Computed properties of W3Ag2 (C2/m)

The starting structure is that of W (Im-3m), with 2/5 of the W replaced by Ag in one ordered arrangement.

How was it computed?
The geometry is from PBEsol (GPAW, 500 eV cutoff) under symmetry constraints.

Computing times, on virtual CPUs of a shared Intel Xeon server
Method | k-points | One run
PBEsol (GPAW) | 9×9×15 | 2.1 min on 8 CPUs
r2SCAN (VASP) | 9×9×15 | not given
rMS-RPBEl (VASP) | 9×9×15 | not given
One run is the wall time to compute the 5-atom cell from scratch, at fixed geometry with those k-points, plus any analysis of its bands, orbitals and charges, which differs between methods.

The density of states is a broadened average over interpolated bands, and can be 20% or more from the value at the Fermi level itself.

Where are the atoms?
Monoclinic, C2/m (No. 12), with a = 13.761 Å, b = 4.370 Å, c = 2.647 Å, β = 94.3°
Ag 4i (0.0985, 0, 0.569)
W 4i (0.6996, 0, 0.157), 2b (0, 1/2, 0)

What does the calculation predict?
Method | Formation energy (eV/atom) | Volume per atom (Å³) | Density of states at E_F (states/eV per atom)
PBEsol | 0.592 | 15.87 | 0.63

It has no band gap in PBEsol, and the states at the Fermi level are mainly W d. The machine-learned potential PET-OMAD-S has no result, as it relaxes the parent to another structure. The force field EAM has no result, as it relaxes the parent to another structure.

What is known of its stability?
In PBEsol it is unstable against its elements.